Relaxed structures: Y2TaNbO8

One point defect at a time was put into Y2TaNbO8: O vacancy (site 2 of 4); Nb-on-Y antisite (site 2 of 2). The perfect cell has 24 atoms. Its lattice was held, and the atoms relaxed.

A neutral O vacancy (site 2 of 4) in Y2TaNbO8 (P2), 24-atom cell, relaxed in PBE (VASP):
23
Lattice="4.7753 0 5.1093 -5.1383 5.5076 0.2148 -5.1383 -5.5076 0.2148" pbc="T T T"
Nb -5.133 1.113 0.218
Nb -5.051 -4.332 0.311
O -3.935 2.325 0.992
O -1.255 0.329 1.312
O -6.411 0.307 1.501
O -4.001 -0.323 1.574
O -3.993 5.244 1.601
O -1.356 3.111 1.834
O -1.421 -2.297 1.899
Ta -0.201 -1.057 2.662
Y -2.702 -4.07 2.802
Ta -5.348 -1.122 2.838
Y -2.772 1.444 2.776
O 1 -2.296 3.472
O -4.083 -2.294 3.633
O -1.586 5.051 3.816
O -1.506 -0.349 3.959
O 0.897 0.358 4.013
O -4.279 0.37 4.284
O -1.528 -3.222 4.601
O -1.602 2.278 4.575
Y 2.237 -1.4 5.193
Y -2.938 -1.449 5.428

A neutral Nb-on-Y antisite (site 2 of 2) in Y2TaNbO8 (P2), 24-atom cell, spin-polarized, relaxed in PBE (VASP):
24
Lattice="4.7753 0 5.1093 -5.1383 5.5076 0.2148 -5.1383 -5.5076 0.2148" pbc="T T T"
Nb -5.138 -4.52 0.215
Y -2.543 -1.503 0.152
Nb -5.138 1.048 0.215
O -3.865 2.225 0.9
O -3.799 -3.388 1.016
O -4.16 4.964 1.327
O -4.11 -0.415 1.401
O -1.286 0.389 1.437
O -6.412 0.527 1.794
O -1.432 3.267 1.883
O -1.457 -2.245 2.032
Ta -0.121 -0.991 2.671
Nb -2.751 -3.7 2.769
Y -2.751 1.511 2.769
Ta -5.38 -0.991 2.867
O -4.045 -2.245 3.507
O 0.911 0.527 3.745
O -4.07 3.267 3.656
O -1.391 -0.415 4.138
O -4.215 0.389 4.102
O -1.342 4.964 4.212
O -1.703 -3.388 4.523
O -1.636 2.225 4.639
Y -2.958 -1.503 5.387
